Relaxed structures from a DFT study of interstitial Cu in ZrSiO4 (I41/amd)

They can include metastable forms and reference structures, such as a clean host or a free molecule. Learned potentials proposed many of the starting structures, and made any amorphous part.

A periodic cell (CuO64Si16Zr16, net moment 1 μB), relaxed in DD-RSH-CAM:
97
Lattice="6.6226 -6.6226 5.988 6.6226 6.6226 5.988 -6.6226 -6.6226 5.988" pbc="T T T"
O 1.229 -1.693 2.69
O -1.233 -1.789 2.755
Zr 3.358 1.645 3.746
Si 0.032 -1.703 3.765
O 3.332 -2.883 4.162
O 3.319 -0.457 4.164
O 0.012 -0.454 4.798
O 0.042 -2.888 4.855
Zr 0.007 -4.982 5.239
Si 3.321 -1.67 5.232
O -4.484 -4.97 5.639
O 2.104 -4.939 5.63
O -2.079 -4.982 5.662
O 4.538 -4.984 5.695
O 2.116 1.627 5.678
O 4.529 1.63 5.66
O 2.115 -1.668 6.311
O 4.529 -1.671 6.309
Si -3.289 -4.974 6.734
Si 3.284 -4.939 6.715
Zr 0.015 -1.671 6.742
Zr 6.636 -1.632 6.716
Si 3.325 1.609 6.737
Zr 6.697 4.892 6.7
O 6.63 2.774 7.131
O 0.029 -6.183 7.159
O 6.829 -6.043 7.167
O 0.017 -3.768 7.171
O 6.691 -3.666 7.15
O 6.631 0.4 7.169
O -3.286 -6.172 7.82
O 3.188 -6.177 7.777
O -3.293 -3.758 7.796
O 3.309 -3.765 7.819
O 3.338 0.41 7.812
O 3.298 2.802 7.83
Cu 5.083 -6.597 7.972
Zr 3.231 -8.41 8.224
Zr -3.312 -8.282 8.22
Si 0.018 -4.978 8.236
Si 6.762 -4.828 8.242
Zr 3.326 -1.663 8.226
Si 6.633 1.615 8.234
O -1.198 -1.654 8.638
O 1.221 -1.653 8.646
O -1.22 -8.279 8.651
O 1.19 -8.306 8.652
O 5.426 -1.665 8.655
O 7.852 -1.656 8.662
O -1.189 -4.986 9.309
O 1.224 -4.976 9.318
O 5.482 -4.915 9.269
O 5.428 1.635 9.317
O 7.845 1.628 9.303
O 7.903 -4.877 9.357
Si -0.02 -8.288 9.727
Si 0.008 -1.656 9.72
Si 6.636 -1.662 9.727
Zr 3.331 1.621 9.744
Zr 9.945 1.645 9.719
Zr 3.278 -4.946 9.755
O 3.321 -7.081 10.123
O 3.337 -2.875 10.15
O 9.945 -2.877 10.136
O 3.349 -0.462 10.14
O 3.272 -9.512 10.157
O 9.932 -0.457 10.166
O -0.002 -9.499 10.789
O 0.005 -7.072 10.791
O 0.012 -2.896 10.752
O 6.623 -2.876 10.8
O 6.638 -0.454 10.803
O 0.002 -0.443 10.787
Zr 0.042 -11.596 11.215
Si 3.322 -8.281 11.214
Zr 0.007 -4.964 11.241
Zr 6.655 -4.971 11.242
Si 3.365 -1.662 11.222
Si 9.916 -1.683 11.228
O 2.125 -4.984 11.644
O 4.533 -4.983 11.628
O 2.12 -8.258 12.296
O 4.538 -8.291 12.278
O 4.581 -1.665 12.281
O 8.68 -1.712 12.282
O 11.067 -1.723 12.343
O 2.205 -1.647 12.317
Si 3.336 -4.979 12.721
Zr 6.616 -1.665 12.72
O 6.629 -6.186 13.141
O 6.628 -3.776 13.144
O 3.337 -6.187 13.797
O 3.339 -3.773 13.795
Zr 3.324 -8.291 14.216
Si 6.63 -4.983 14.222
O 5.425 -4.976 15.301
O 7.843 -4.984 15.293

A periodic cell (CuO64Si16Zr16, charge -1), relaxed in DD-RSH-CAM:
97
Lattice="6.6226 -6.6226 5.988 6.6226 6.6226 5.988 -6.6226 -6.6226 5.988" pbc="T T T"
O -1.213 -1.672 2.718
O 1.205 -1.679 2.693
Si -0.007 -1.662 3.773
Zr 3.309 1.6 3.77
O 3.296 -2.896 4.219
O 3.293 -0.467 4.217
O -0.003 -2.872 4.854
O 0.01 -0.461 4.854
Zr -0.146 -4.931 5.286
Si 3.304 -1.676 5.286
O -4.579 -4.99 5.712
O -2.19 -4.953 5.676
O 2.087 -5.026 5.712
O 4.504 -4.981 5.69
O 2.11 1.638 5.681
O 4.531 1.633 5.698
O 2.088 -1.69 6.347
O 4.515 -1.677 6.341
Zr 6.758 4.956 6.732
Si -3.372 -4.997 6.776
Si 3.312 -4.994 6.782
Zr -0.013 -1.671 6.776
Zr 6.621 -1.687 6.826
Si 3.314 1.637 6.758
O -0.093 -6.202 7.16
O 6.617 -6.209 7.189
O -0.049 -3.79 7.188
O 6.593 -3.804 7.186
O 6.644 0.451 7.196
O 6.645 2.86 7.186
O -3.284 -6.208 7.84
O 3.332 -6.207 7.842
O -3.349 -3.796 7.849
O 3.295 -3.786 7.85
O 3.295 0.424 7.817
O 3.319 2.829 7.849
Zr -3.324 -8.341 8.281
Zr 3.327 -8.308 8.281
Si -0.02 -5.009 8.258
Si 6.614 -5.001 8.268
Zr 3.306 -1.669 8.278
Si 6.633 1.657 8.269
O 1.181 -1.714 8.647
O 5.419 -1.653 8.612
O 1.22 -8.285 8.69
O -1.228 -1.684 8.697
O 7.78 -1.723 8.677
O -1.217 -8.271 8.766
O 1.21 -5.005 9.31
O 5.41 -5.006 9.349
O 7.835 -5.017 9.326
O 5.408 1.627 9.339
O -1.209 -5 9.354
O 7.83 1.7 9.352
Si 0.003 -1.682 9.749
Zr 3.261 1.602 9.737
Si 0.029 -8.289 9.782
Zr 3.322 -4.95 9.774
Zr 9.943 1.669 9.754
Si 6.483 -1.552 9.887
O 3.11 -0.443 10.108
O 3.292 -9.504 10.18
O 3.314 -7.075 10.202
O 9.995 -2.935 10.177
O 3.44 -2.845 10.174
O 9.97 -0.517 10.225
O 0.016 -9.51 10.848
O 0.054 -2.889 10.828
O 6.632 -2.928 10.825
O 0.005 -0.463 10.813
O 0.039 -7.082 10.863
O 5.272 -0.919 10.968
Cu 8.029 -0.265 10.958
Si 3.627 -1.587 11.241
Zr -0.016 -11.602 11.266
Si 3.309 -8.299 11.258
Zr 0.004 -4.997 11.262
Zr 6.625 -4.963 11.253
Si 10.068 -1.775 11.284
O 2.108 -4.977 11.67
O 4.517 -5 11.716
O 2.105 -8.31 12.341
O 4.514 -8.318 12.337
O 11.269 -1.725 12.333
O 2.236 -1.57 12.289
O 8.849 -1.742 12.356
O 4.448 -2.109 12.626
Zr 6.48 -1.719 12.731
Si 3.294 -5.013 12.773
O 6.617 -6.21 13.191
O 6.647 -3.8 13.177
O 3.288 -6.236 13.841
O 3.214 -3.858 13.904
Zr 3.25 -8.336 14.248
Si 6.612 -4.995 14.251
O 5.395 -4.981 15.316
O 7.808 -4.977 15.33

A periodic cell (CuO64Si16Zr16, charge -2, net moment 1 μB), relaxed in DD-RSH-CAM:
97
Lattice="6.6226 -6.6226 5.988 6.6226 6.6226 5.988 -6.6226 -6.6226 5.988" pbc="T T T"
O 1.251 -1.618 2.677
Si -0.122 -1.783 3.621
Zr 3.354 1.659 3.751
O 3.325 -2.859 4.156
O 3.337 -0.44 4.181
O 0.073 -0.487 4.837
O -0.019 -2.849 4.893
Zr -0.009 -4.963 5.222
Si 3.325 -1.658 5.241
O 2.109 -4.973 5.637
O 4.532 -4.938 5.643
O -2.092 -4.979 5.688
O -4.502 -4.948 5.658
O 2.121 1.632 5.659
O 4.538 1.683 5.667
O 2.128 -1.677 6.32
O 4.538 -1.654 6.312
Si -3.306 -4.959 6.743
Si 3.319 -4.965 6.708
Zr 0.01 -1.645 6.678
Si 3.325 1.603 6.73
Zr 6.616 -1.511 6.774
Zr 6.658 4.86 6.769
O 7.038 2.815 6.861
O -0.002 -6.181 7.143
O 6.708 -6.051 7.122
O 6.697 -3.631 7.142
O -0.009 -3.759 7.157
O 6.533 0.586 7.204
O 3.339 -6.212 7.736
O -3.313 -6.167 7.814
O 3.308 -3.759 7.774
O -3.295 -3.739 7.8
O 3.316 0.394 7.792
O 3.281 2.791 7.823
Zr 3.232 -8.396 8.237
Zr -3.337 -8.268 8.231
Si -0.024 -4.972 8.215
Si 6.76 -4.833 8.195
Zr 3.308 -1.684 8.244
Si 6.543 1.984 8.242
O 5.873 3.636 8.527
O 1.166 -8.289 8.627
O -1.217 -1.605 8.62
O 1.212 -1.63 8.64
O -1.228 -8.252 8.656
Cu 5.161 -6.825 8.693
O 5.425 -1.632 8.668
O 7.845 -1.598 8.676
O -1.246 -4.98 9.269
O 1.154 -4.997 9.295
O 5.547 -4.882 9.271
O 7.934 -4.899 9.292
O 7.797 1.802 9.313
O 5.398 1.469 9.373
Si -0.023 -8.273 9.731
Zr 3.291 -4.964 9.726
Si -0.011 -1.617 9.703
Si 6.633 -1.642 9.743
Zr 3.35 1.615 9.745
Zr 9.904 1.673 9.712
O 3.134 -7.163 10.116
O 9.958 -2.853 10.143
O 3.338 -2.805 10.14
O 3.326 -9.543 10.168
O 3.296 -0.421 10.165
O 9.958 -0.438 10.189
O -0.041 -2.854 10.722
O -0.005 -9.486 10.776
O -0.006 -7.071 10.819
O 6.641 -2.865 10.803
O 6.661 -0.459 10.837
O -0.016 -0.422 10.79
Zr 0.013 -11.564 11.212
Si 3.266 -8.304 11.221
Zr 0.072 -4.963 11.196
Zr 6.65 -5.015 11.22
Si 9.961 -1.666 11.242
Si 3.322 -1.633 11.227
O 2.183 -5.072 11.607
O 4.594 -5.003 11.687
O 2.084 -8.293 12.33
O 4.488 -8.249 12.282
O 8.735 -1.7 12.3
O 11.153 -1.736 12.342
O 2.121 -1.619 12.299
O 4.53 -1.636 12.299
Si 3.348 -4.986 12.713
Zr 6.611 -1.657 12.711
O 6.654 -6.169 13.145
O 6.646 -3.754 13.142
O 3.302 -6.169 13.825
O 3.328 -3.757 13.771
Zr 3.323 -8.269 14.215
Si 6.627 -4.961 14.218
O 5.403 -4.955 15.271
O 7.829 -4.971 15.298

A periodic cell (CuO64Si16Zr16, net moment 1 μB), relaxed in DD-RSH-CAM:
97
Lattice="6.6226 -6.6226 5.988 6.6226 6.6226 5.988 -6.6226 -6.6226 5.988" pbc="T T T"
Cu 1.532 0.037 2.107
O -1.215 -1.679 2.694
O 1.253 -1.8 2.768
Si -0.019 -1.699 3.769
Zr 3.362 1.69 3.766
O 3.313 -0.445 4.135
O 3.371 -2.877 4.169
O 0.005 -0.443 4.794
O -0.041 -2.881 4.861
Zr -0.001 -4.974 5.244
Si 3.314 -1.647 5.225
O 4.496 -4.961 5.64
O -2.094 -4.934 5.636
O 2.105 1.657 5.637
O -4.529 -4.968 5.697
O 2.09 -4.971 5.664
O 4.51 1.656 5.656
O 2.097 -1.66 6.289
O 4.515 -1.622 6.309
Si 3.301 -4.961 6.734
Si -3.278 -4.934 6.719
Zr 0 -1.66 6.739
Zr 6.621 -1.62 6.714
Si 3.3 1.656 6.735
Zr 6.566 4.908 6.703
O 6.561 -3.646 7.147
O 6.625 2.781 7.13
O -0.014 -6.173 7.161
O 6.441 -6.023 7.169
O -0.003 -3.756 7.175
O 6.629 0.411 7.168
O -3.197 -6.174 7.776
O 3.299 -6.159 7.821
O -3.295 -3.757 7.822
O 3.307 -3.745 7.797
O 3.299 0.45 7.811
O 3.298 2.863 7.807
Zr -3.21 -8.398 8.221
Zr 3.324 -8.27 8.223
Si -0.004 -4.967 8.238
Si 6.494 -4.807 8.238
Zr 3.316 -1.655 8.227
Si 6.624 1.625 8.236
O -1.176 -8.295 8.648
O -1.21 -1.641 8.646
O 1.212 -1.642 8.632
O 1.233 -8.268 8.651
O 7.833 -1.651 8.655
O 5.407 -1.643 8.664
O -1.212 -4.965 9.319
O 1.205 -4.974 9.309
O 7.776 -4.887 9.268
O 5.412 1.638 9.305
O 7.83 1.647 9.318
O 5.355 -4.859 9.356
Si 0.032 -8.276 9.727
Zr 3.278 -4.964 9.735
Si 6.623 -1.65 9.728
Si 0.007 -1.646 9.716
Zr 9.928 1.636 9.746
Zr 3.311 1.656 9.724
O 3.315 -2.863 10.138
O 9.906 -0.449 10.139
O 3.309 -9.494 10.152
O 3.319 -7.066 10.153
O 9.924 -2.861 10.152
O 3.324 -0.445 10.167
O 0.005 -2.889 10.744
O 0.012 -9.488 10.788
O 0.008 -7.061 10.793
O 6.637 -2.864 10.802
O 0.012 -0.433 10.782
O 6.623 -0.443 10.804
Zr -0.024 -11.582 11.22
Si 3.315 -8.28 11.221
Zr 0.008 -4.955 11.241
Zr 6.605 -4.958 11.24
Si 3.344 -1.668 11.232
Si 9.891 -1.647 11.224
O 2.108 -4.979 11.65
O 4.523 -4.983 11.666
O 2.105 -8.28 12.295
O 4.521 -8.276 12.302
O 2.198 -1.709 12.35
O 4.581 -1.702 12.285
O 8.676 -1.653 12.285
O 11.051 -1.629 12.317
Si 3.313 -5.003 12.725
Zr 6.643 -1.652 12.719
O 6.628 -6.173 13.138
O 6.628 -3.765 13.144
O 3.298 -6.202 13.8
O 3.342 -3.809 13.818
Zr 3.305 -8.276 14.21
Si 6.628 -4.972 14.223
O 5.415 -4.976 15.294
O 7.834 -4.966 15.299

A periodic cell (CuO64Si16Zr16, charge -3), relaxed in HSE06:
97
Lattice="6.6226 -6.6226 5.988 6.6226 6.6226 5.988 -6.6226 -6.6226 5.988" pbc="T T T"
O -1.293 -1.655 2.712
Cu 1.466 -0.219 2.752
Si 0.126 -1.754 3.613
Zr 3.327 1.624 3.719
O 3.329 -2.935 4.213
O 3.586 -0.518 4.187
O 0.044 -2.833 4.899
O -0.097 -0.459 4.862
Zr 0.024 -4.944 5.219
Si 3.392 -1.683 5.252
O -4.521 -4.919 5.641
O -2.081 -4.931 5.623
O 4.457 1.557 5.611
O 2.096 -4.964 5.691
O 4.521 -4.943 5.656
O 2.032 1.622 5.691
O 2.151 -1.619 6.304
O 4.571 -1.675 6.374
Si -3.293 -4.936 6.703
Si 3.321 -4.947 6.743
Zr 0.007 -1.629 6.684
Si 3.288 1.644 6.717
Zr 6.649 -1.49 6.781
Zr 6.608 4.904 6.827
O 6.187 2.837 6.866
O 0.027 -6.161 7.128
O 6.526 -6.039 7.096
O 6.568 -3.616 7.144
O 0.015 -3.73 7.164
O 6.725 0.59 7.209
O -3.272 -6.169 7.731
O 3.323 -6.158 7.819
O -3.296 -3.719 7.768
O 3.311 -3.723 7.807
O 3.335 0.457 7.832
O 3.3 2.88 7.776
Zr 3.348 -8.255 8.224
Si 0.029 -4.958 8.215
Si 6.505 -4.833 8.193
Zr 3.316 -1.636 8.236
Si 6.714 1.999 8.238
Zr -3.207 -8.394 8.256
O 7.395 3.632 8.535
O -1.105 -8.225 8.621
O -1.199 -1.616 8.641
O 1.24 -1.581 8.619
O 1.279 -8.242 8.665
O 5.406 -1.579 8.688
O 7.842 -1.617 8.676
O -1.16 -4.993 9.291
O 1.259 -4.971 9.267
O 5.327 -4.897 9.298
O 7.733 -4.849 9.264
O 5.449 1.811 9.309
O 7.855 1.454 9.376
Si 0.059 -8.242 9.735
Zr 3.279 -4.949 9.743
Si 0.029 -1.605 9.71
Zr 9.903 1.624 9.733
Zr 3.358 1.686 9.708
Si 6.626 -1.63 9.752
O 3.296 -9.482 10.148
O 3.293 -2.842 10.144
O 9.915 -2.83 10.149
O 3.297 -7.039 10.179
O 3.297 -0.412 10.182
O 9.964 -0.42 10.159
O 0.069 -2.865 10.698
O 0.017 -9.467 10.781
O 0.052 -7.041 10.836
O 6.617 -2.865 10.802
O 0.03 -0.396 10.786
O 6.595 -0.438 10.843
Zr -0.003 -11.547 11.212
Si 3.311 -8.273 11.231
Zr 6.599 -5.006 11.221
Zr -0.068 -4.932 11.197
Si 3.291 -1.644 11.248
Si 9.934 -1.637 11.226
O 4.509 -4.974 11.647
O 2.082 -4.938 11.648
O 2.091 -8.277 12.303
O 4.517 -8.304 12.308
O 2.085 -1.697 12.333
O 4.543 -1.682 12.273
O 8.711 -1.632 12.292
O 11.137 -1.598 12.303
Si 3.296 -5.029 12.721
Zr 6.631 -1.64 12.722
O 6.611 -3.733 13.144
O 6.604 -6.159 13.153
O 3.32 -6.26 13.767
O 3.323 -3.87 13.832
Zr 3.332 -8.306 14.24
Si 6.629 -4.943 14.221
O 5.42 -4.958 15.301
O 7.863 -4.932 15.271

A periodic cell (CuO64Si16Zr16, charge -3), relaxed in DD-RSH-CAM:
97
Lattice="6.6226 -6.6226 5.988 6.6226 6.6226 5.988 -6.6226 -6.6226 5.988" pbc="T T T"
O -1.361 -1.719 2.749
Cu 1.461 -0.221 2.974
Si 0.065 -1.783 3.614
Zr 3.32 1.515 3.703
O 3.31 -2.885 4.192
O 3.891 -0.523 4.245
O 0.016 -2.828 4.909
O -0.113 -0.467 4.851
Zr 0.022 -4.944 5.212
Si 3.434 -1.662 5.254
O -2.083 -4.906 5.594
O 4.503 -4.923 5.647
O 4.446 1.611 5.603
O 2.1 -4.964 5.687
O -4.507 -4.944 5.653
O 2.043 1.58 5.664
O 2.174 -1.567 6.273
O 4.567 -1.732 6.414
Si -3.266 -4.935 6.693
Si 3.316 -4.943 6.742
Zr 0.005 -1.628 6.679
Si 3.282 1.647 6.706
Zr 6.65 -1.499 6.787
O 6.24 2.841 6.848
Zr 6.603 4.934 6.905
O 0.014 -6.166 7.125
O 6.51 -6.022 7.08
O 0.019 -3.746 7.164
O 6.577 -3.622 7.15
O 6.713 0.597 7.21
O -3.137 -6.165 7.704
O 3.326 -6.151 7.81
O -3.293 -3.739 7.771
O 3.29 -3.732 7.811
O 3.346 0.465 7.819
O 3.267 2.868 7.769
Zr 3.314 -8.257 8.213
Si 0.022 -4.968 8.211
Si 6.509 -4.841 8.186
Zr 3.314 -1.634 8.239
Si 6.709 2.004 8.23
Zr -3.198 -8.305 8.291
O -1.114 -8.277 8.608
O -1.196 -1.615 8.625
O 1.228 -1.578 8.596
O 7.341 3.638 8.563
O 1.247 -8.239 8.658
O 5.411 -1.584 8.7
O 7.835 -1.619 8.674
O 7.734 -4.86 9.249
O -1.172 -5.007 9.281
O 1.25 -4.998 9.255
O 5.337 -4.892 9.295
O 5.455 1.811 9.296
O 7.856 1.481 9.369
Si 0.044 -8.249 9.739
Zr 3.271 -4.947 9.745
Si 0.027 -1.618 9.698
Si 6.628 -1.632 9.749
Zr 9.903 1.637 9.737
Zr 3.353 1.694 9.703
O 9.91 -2.852 10.134
O 3.251 -9.477 10.159
O 3.28 -7.039 10.182
O 3.272 -2.829 10.158
O 3.29 -0.416 10.182
O 9.96 -0.437 10.156
O 0.075 -2.902 10.63
O 0.013 -9.47 10.778
O 0.065 -7.058 10.837
O 6.622 -2.862 10.797
O 0.021 -0.407 10.761
O 6.607 -0.444 10.834
Zr -0.005 -11.565 11.207
Si 3.299 -8.267 11.229
Zr 6.588 -5.005 11.224
Zr -0.066 -4.928 11.191
Si 9.938 -1.661 11.214
Si 3.275 -1.633 11.26
O 4.508 -4.956 11.657
O 2.097 -4.923 11.653
O 2.102 -8.267 12.318
O 4.505 -8.294 12.301
O 4.536 -1.672 12.267
O 8.708 -1.643 12.269
O 11.12 -1.615 12.305
O 2.09 -1.659 12.364
Si 3.3 -4.986 12.73
Zr 6.628 -1.646 12.706
O 6.599 -6.152 13.145
O 6.627 -3.748 13.132
O 3.321 -6.211 13.778
O 3.319 -3.81 13.831
Zr 3.336 -8.306 14.236
Si 6.628 -4.946 14.217
O 5.423 -4.946 15.29
O 7.853 -4.943 15.268

A periodic cell (CuO64Si16Zr16, charge -2, atomic moments summing to 0.8 μB), relaxed in r2SCAN:
97
Lattice="6.6226 -6.6226 5.988 6.6226 6.6226 5.988 -6.6226 -6.6226 5.988" pbc="T T T"
O -1.204 -1.654 2.694
O 1.231 -1.649 2.658
Si 0.018 -1.642 3.746
Zr 3.318 1.603 3.733
O 3.299 -2.873 4.194
O 3.294 -0.433 4.2
O -0.01 -2.842 4.842
O 0.033 -0.421 4.816
Zr -0.142 -4.935 5.224
Si 3.312 -1.66 5.258
O -2.192 -4.927 5.641
O -4.6 -4.971 5.693
O 2.063 -4.989 5.723
O 4.514 -4.966 5.68
O 4.546 1.63 5.674
O 2.104 1.655 5.652
O 2.093 -1.675 6.324
O 4.538 -1.65 6.312
Si -3.373 -4.991 6.743
Zr -0.001 -1.661 6.742
Si 3.315 1.648 6.729
Zr 6.78 4.979 6.7
Si 3.312 -4.973 6.764
Zr 6.635 -1.657 6.794
O -0.056 -6.197 7.125
O 6.586 2.902 7.117
O 6.608 -6.198 7.161
O -0.047 -3.759 7.168
O 6.576 -3.767 7.159
O 6.677 0.476 7.184
O -3.272 -6.218 7.798
O 3.339 -6.2 7.821
O -3.333 -3.781 7.815
O 3.314 -3.752 7.829
O 3.281 0.423 7.782
O 3.329 2.85 7.818
Si -0.002 -4.995 8.218
Si 6.614 -4.977 8.234
Si 6.603 1.719 8.23
Zr -3.289 -8.354 8.255
Zr 3.345 -8.294 8.253
Zr 3.325 -1.648 8.256
O 7.813 -1.752 8.638
O 1.209 -1.7 8.622
O 5.434 -1.594 8.596
O 1.243 -8.262 8.671
O -1.229 -1.671 8.672
O -1.223 -8.219 8.757
O -1.202 -4.995 9.316
O 1.236 -4.986 9.274
O 5.405 -4.99 9.319
O 7.851 -4.995 9.281
O 5.357 1.634 9.281
O 7.772 1.929 9.305
Si 0.016 -1.663 9.714
Zr 3.256 1.621 9.718
Zr 9.894 1.655 9.74
Si 0.037 -8.262 9.755
Zr 3.329 -4.929 9.757
Si 6.53 -1.492 9.864
O 3.108 -0.422 10.097
O 3.305 -9.496 10.153
O 3.326 -7.043 10.182
O 10.008 -2.958 10.162
O 3.478 -2.831 10.153
O 10.016 -0.537 10.213
O 0.016 -9.498 10.813
O 0.063 -7.049 10.841
O 0.069 -2.884 10.779
O 6.633 -2.909 10.771
O 0.022 -0.438 10.782
Cu 8.07 -0.182 10.762
O 5.312 -0.823 10.957
Zr -0.037 -11.582 11.22
Si 3.317 -8.282 11.23
Zr 0.01 -4.972 11.229
Zr 6.634 -4.937 11.23
Si 3.656 -1.563 11.227
Si 10.07 -1.79 11.272
O 2.104 -4.944 11.639
O 4.535 -4.997 11.7
O 2.099 -8.312 12.299
O 4.529 -8.297 12.309
O 8.846 -1.766 12.348
O 11.285 -1.72 12.315
O 2.243 -1.562 12.252
O 4.49 -2.13 12.578
Si 3.293 -5.002 12.749
Zr 6.557 -1.693 12.677
O 6.675 -3.783 13.149
O 6.628 -6.212 13.163
O 3.254 -6.248 13.797
O 3.207 -3.836 13.865
Zr 3.265 -8.328 14.225
Si 6.613 -4.986 14.222
O 5.398 -4.993 15.288
O 7.825 -4.953 15.297

A periodic cell (CuO64Si16Zr16, charge -2, atomic moments summing to 0.8 μB), relaxed in r2SCAN:
97
Lattice="6.6226 -6.6226 5.988 6.6226 6.6226 5.988 -6.6226 -6.6226 5.988" pbc="T T T"
O -1.254 -1.646 2.702
Cu 1.474 -0.208 2.711
Si 0.163 -1.748 3.609
Zr 3.31 1.616 3.734
O 3.29 -2.921 4.192
O 3.585 -0.506 4.169
O -0.097 -0.465 4.836
O 0.061 -2.844 4.877
Zr 0.008 -4.953 5.217
Si 3.374 -1.675 5.243
O -2.096 -4.964 5.644
O 4.442 1.551 5.596
O 2.079 -4.997 5.691
O -4.543 -4.938 5.652
O 4.506 -4.95 5.656
O 2.03 1.599 5.664
O 2.132 -1.601 6.289
O 4.557 -1.693 6.356
Si -3.317 -4.966 6.709
Si 3.303 -4.963 6.744
Zr -0.002 -1.643 6.679
Si 3.276 1.637 6.713
Zr 6.635 -1.499 6.773
Zr 6.584 4.901 6.784
O 6.148 2.835 6.883
O -0.018 -6.185 7.148
O 6.512 -6.054 7.112
O 6.559 -3.616 7.145
O 0.006 -3.74 7.162
O 6.717 0.588 7.209
O -3.334 -6.215 7.75
O 3.31 -6.175 7.821
O -3.31 -3.764 7.794
O 3.285 -3.732 7.8
O 3.334 0.447 7.822
O 3.281 2.878 7.762
Zr -3.28 -8.42 8.249
Zr 3.341 -8.268 8.231
Si -0.004 -4.966 8.215
Si 6.489 -4.83 8.189
Zr 3.306 -1.646 8.232
Si 6.716 2 8.234
O 7.455 3.656 8.504
O -1.186 -8.288 8.63
O -1.219 -1.639 8.648
O 1.229 -1.592 8.62
O 1.235 -8.245 8.657
O 5.394 -1.587 8.682
O 7.84 -1.633 8.68
O 7.742 -4.884 9.248
O -1.218 -4.981 9.279
O 1.223 -4.985 9.273
O 5.32 -4.893 9.299
O 5.447 1.821 9.308
O 7.856 1.453 9.365
Si 0.014 -8.26 9.727
Zr 3.259 -4.961 9.741
Si 0.016 -1.618 9.706
Si 6.616 -1.64 9.747
Zr 9.899 1.601 9.743
Zr 3.35 1.673 9.704
O 3.288 -9.496 10.142
O 3.284 -2.858 10.145
O 3.283 -7.05 10.18
O 9.908 -2.88 10.16
O 9.948 -0.454 10.153
O 3.293 -0.42 10.188
O 0.059 -2.879 10.704
O 0.001 -9.482 10.778
O 0.006 -7.047 10.815
O 6.607 -2.885 10.789
O 0.016 -0.412 10.79
O 6.578 -0.447 10.839
Zr -0.015 -11.556 11.208
Si 3.301 -8.288 11.227
Zr 6.573 -5.014 11.224
Zr -0.076 -4.945 11.206
Si 3.283 -1.658 11.243
Si 9.915 -1.666 11.227
O 4.498 -4.988 11.646
O 2.061 -4.928 11.663
O 2.08 -8.293 12.3
O 4.511 -8.325 12.303
O 2.081 -1.712 12.336
O 4.519 -1.703 12.294
O 8.689 -1.651 12.286
O 11.118 -1.604 12.3
Si 3.288 -5.029 12.719
Zr 6.617 -1.657 12.719
O 6.59 -6.179 13.149
O 6.604 -3.749 13.141
O 3.307 -6.256 13.769
O 3.351 -3.847 13.82
Zr 3.319 -8.315 14.229
Si 6.619 -4.961 14.219
O 5.405 -4.974 15.296
O 7.858 -4.953 15.267
